Relaxed structures: TaNb2N3

One point defect at a time was put into TaNb2N3: N vacancy; Ta vacancy; Nb-on-Ta antisite. The perfect cell has 36 atoms. Its lattice was held, and the atoms relaxed.

TaNb2N3 (P-62m), relaxed in PBEsol (VASP):
{"group": "P-62m", "cell": {"a": 5.078, "c": 2.862}, "sites": [["N", "3g", 0, 0.6705, 0.5], ["Nb", "2c", "1/3", "2/3", 0], ["Ta", "1a", 0, 0, 0]]}

A neutral N vacancy in TaNb2N3 (P-62m), 36-atom cell, relaxed in PBEsol (VASP):
35
Lattice="5.0775 0 5.7243 -2.5388 4.3973 5.7243 -2.5388 -4.3973 5.7243" pbc="T T T"
Ta -0.004 0 1.447
N -0.84 -1.446 2.862
N 1.673 0 2.87
N -0.84 1.446 2.862
Ta -0.002 0 4.296
N -0.838 -1.455 5.725
N 1.672 0 5.726
N -0.838 1.455 5.725
Nb 0 -2.926 7.168
Nb -2.536 -1.47 7.154
Nb 2.54 -1.467 7.151
Ta -0.002 0 7.153
Nb -2.536 1.47 7.154
Nb 2.54 1.467 7.151
Nb 0 2.926 7.168
N 1.702 -2.947 8.587
N -0.834 -1.448 8.586
N -3.404 0 8.58
N 1.672 0 8.586
N -0.834 1.448 8.586
N 1.702 2.947 8.587
Nb 0.002 -2.93 10.021
Nb -2.54 -1.469 10.008
Nb 2.542 -1.471 10.017
Ta -0.005 0 10.017
Nb -2.54 1.469 10.008
Nb 2.542 1.471 10.017
Nb 0.002 2.93 10.021
N 1.712 -2.953 11.449
N -0.843 -1.444 11.448
N 1.674 0 11.445
N -0.843 1.444 11.448
N 1.712 2.953 11.449
Ta -0.003 0 12.877
Ta -0.002 0 15.73

A neutral Ta vacancy in TaNb2N3 (P-62m), 36-atom cell, relaxed in PBEsol (VASP):
{"group": "R3m", "cell": {"a": 8.795, "c": 17.173}, "sites": [["N", "9b", 0.0982, 0.5491, 0.4976], ["N", "9b", 0.099, 0.5495, 0.6691], ["N", "9b", 0.1097, 0.2194, 0.6676], ["N", "9b", 0.1099, 0.2197, 0.5012], ["N", "9b", 0.1103, 0.2205, 0.1662], ["N", "9b", 0.1103, 0.2206, 0.3315], ["Nb", "18c", 0.0015, 0.3335, 0.0833], ["Nb", "18c", 0.0019, 0.3384, 0.5833], ["Ta", "3a", 0, 0, 0.0743], ["Ta", "3a", 0, 0, 0.2479], ["Ta", "3a", 0, 0, 0.4167], ["Ta", "3a", 0, 0, 0.5855], ["Ta", "3a", 0, 0, 0.7597]]}

A neutral Nb-on-Ta antisite in TaNb2N3 (P-62m), 36-atom cell, relaxed in PBEsol (VASP):
{"group": "R3m", "cell": {"a": 8.795, "c": 17.173}, "sites": [["N", "9b", 0.1099, 0.2197, 0.6667], ["N", "9b", 0.1099, 0.2197, 0.5001], ["N", "9b", 0.1099, 0.2197, 0.1666], ["N", "9b", 0.1099, 0.2197, 0.3333], ["N", "9b", 0.1104, 0.2208, 0.0002], ["N", "9b", 0.1104, 0.2209, 0.8331], ["Nb", "3a", 0, 0, 0.9167], ["Nb", "18c", 0, 0.3337, 0.5833], ["Nb", "18c", 0, 0.3334, 0.0833], ["Ta", "3a", 0, 0, 0.083], ["Ta", "3a", 0, 0, 0.2499], ["Ta", "3a", 0, 0, 0.4167], ["Ta", "3a", 0, 0, 0.5834], ["Ta", "3a", 0, 0, 0.7503]]}
